Fe3CoPt4 (C2/m)

The starting structure is that of FePt (P4/mmm), with 1/4 of the Fe replaced by Co in one ordered arrangement.

How was it computed?
The geometry is from PBE (VASP, 450 eV cutoff) under symmetry constraints. Single-point runs followed with r2SCAN (VASP). Values from the machine-learned potential PET-OMat-S follow a separate relaxation.

Computing times, on virtual CPUs of a shared server
Method | k-points | One run
PBE (VASP) | 8×8×9 | 3.5 min on 12 CPUs
r2SCAN (VASP) | 8×8×9 | 13 min on 16 CPUs
PET-OMat-S | n/a | under 1 s on 1 CPU
One run is the wall time to compute the 8-atom cell from scratch, at fixed geometry with those k-points, plus any analysis of its bands, orbitals and charges, which differs between methods.

Bulk Fe3CoPt4 was computed with parallel spins. At its relaxed geometry under PBE, one antiparallel start ends about 95 meV per magnetic atom higher, and no other order was tried. The k-mesh alone can make changes of about 3% in the density of states, so its trend here is hardly resolved.

Where are the atoms?
The crystal is monoclinic (C2/m). Its primitive cell in JSON:
{"lattice_angstrom": [[-1.4467, -2.7192, -4.4079], [-1.4467, 2.7192, -4.4079], [4.6388, 0.0, 0.0]], "species": ["Fe", "Fe", "Fe", "Co", "Pt", "Pt", "Pt", "Pt"], "fractional": [[0.0, 0.0, 0.0], [0.253, 0.253, 0.5065], [0.747, 0.747, 0.4935], [0.5, 0.5, 0.0], [0.2508, 0.7492, 0.5], [0.7492, 0.2508, 0.5], [0.5, 0.0, 0.0], [0.0, 0.5, 0.0]]}

What is known of its stability?
At 0 K, PET-OMat-S finds no imaginary vibration in a supercell of 64 atoms.

What does the calculation predict?
Method | Formation energy (eV/atom) | Spin moment per atom (μB) | Volume per atom (Å³) | Bulk modulus (GPa)
PBE | −0.209 | 1.54 | 13.90 | n/a
PET-OMat-S | −0.212 | n/a | 13.87 | 189
r2SCAN | n/a | 1.64 | n/a | n/a

It has no band gap in PBE, and the states at the Fermi level are mainly Fe d, Pt d and Co d. The force field EAM disagrees on the volume per atom, giving 12.84 Å³.